Tetragonal Ca2Pb3Sn2Sb from first principles

Ca2Pb3Sn2Sb was built from Ca2Pb3Sn3 (P-4m2; itself made from CaSn3 by substitution) by replacing 33.3% of the Sn by Sb in an ordered pattern.

We optimised the atoms and lattice with plane-wave PBE in VASP, keeping the symmetry. For comparison we relaxed it with the machine-learned potential PET-OMat-S.

Computing times, on virtual CPUs of a shared server
Method | k-points | One run
PBE (VASP) | 8×8×4 | 3.9 min on 2 CPUs
r2SCAN (VASP) | 8×8×4 | 5.2 min on 4 CPUs
PET-OMat-S | n/a | under 1 s on 1 CPU
One run is the wall time to compute the 8-atom cell from scratch, at fixed geometry with those k-points, plus any analysis of its bands, orbitals and charges, which differs between methods.

The density of states is a broadened average over interpolated bands, and can be 20% or more from the value at the Fermi level itself.

{"space_group": "P-4m2 (No. 115)", "abc_angstrom": [4.806, 4.806, 10.117], "angles": [90, 90, 90], "sites": [["Ca", "1a", 0, 0, 0], ["Ca", "1d", 0, 0, 0.5], ["Sb", "1b", 0.5, 0.5, 0], ["Sn", "2g", 0.5, 0, 0.2537], ["Pb", "2g", 0, 0.5, 0.2498], ["Pb", "1c", 0.5, 0.5, 0.5]]}

At 0 K, PET-OMat-S finds no imaginary vibration in a supercell of 32 atoms.

Method | Formation energy (eV/atom) | Volume per atom (Å³) | Bulk modulus (GPa) | Density of states within 0.4 eV of E_F (states/eV per atom)
PBE | −0.357 | 29.20 | n/a | 0.49
PET-OMat-S | −0.349 | 29.23 | 39 | n/a

It has no band gap in PBE.